Relaxed structures: TiH2

In TiH2, a fraction x of the Ti atoms was replaced by Nb. Every composition used one cell of 12 atoms with 4 of these sites, and the atoms and the lattice relaxed.

TiH2 (Fm-3m), relaxed in MS2 (VASP):
{"group": "Fm-3m", "cell": {"a": 4.405}, "sites": [["H", "8c", 0.25, 0.25, 0.25], ["Ti", "4a", 0, 0, 0]]}

Ti3NbH8 (Pm-3m), relaxed in MS2 (VASP):
{"group": "Pm-3m", "cell": {"a": 4.438}, "sites": [["H", "8g", 0.2531, 0.2531, 0.2531], ["Nb", "1a", 0, 0, 0], ["Ti", "3c", 0, 0.5, 0.5]]}

TiNbH4 (P4/mmm), relaxed in PBEsol (Quantum ESPRESSO):
{"group": "P4/mmm", "cell": {"a": 3.155, "c": 4.42}, "sites": [["H", "4i", 0, 0.5, 0.2583], ["Nb", "1a", 0, 0, 0], ["Ti", "1d", 0.5, 0.5, 0.5]]}

TiNbH4 (P4/mmm), relaxed in PBE (VASP):
{"group": "P4/mmm", "cell": {"a": 3.194, "c": 4.474}, "sites": [["H", "4i", 0, 0.5, 0.2584], ["Nb", "1a", 0, 0, 0], ["Ti", "1d", 0.5, 0.5, 0.5]]}

TiNbH4 (P4/mmm), relaxed in MS2 (VASP):
{"group": "P4/mmm", "cell": {"a": 3.167, "c": 4.451}, "sites": [["H", "4i", 0, 0.5, 0.2569], ["Nb", "1a", 0, 0, 0], ["Ti", "1d", 0.5, 0.5, 0.5]]}

TiNb3H8 (Pm-3m), relaxed in MS2 (VASP):
{"group": "Pm-3m", "cell": {"a": 4.5}, "sites": [["H", "8g", 0.2539, 0.2539, 0.2539], ["Nb", "3d", 0, 0, 0.5], ["Ti", "1b", 0.5, 0.5, 0.5]]}

NbH2 (Fm-3m), relaxed in PBE (VASP):
{"group": "Fm-3m", "cell": {"a": 4.577}, "sites": [["H", "8c", 0.25, 0.25, 0.25], ["Nb", "4a", 0, 0, 0]]}

NbH2 (Fm-3m), relaxed in MS2 (VASP):
{"group": "Fm-3m", "cell": {"a": 4.531}, "sites": [["H", "8c", 0.25, 0.25, 0.25], ["Nb", "4a", 0, 0, 0]]}
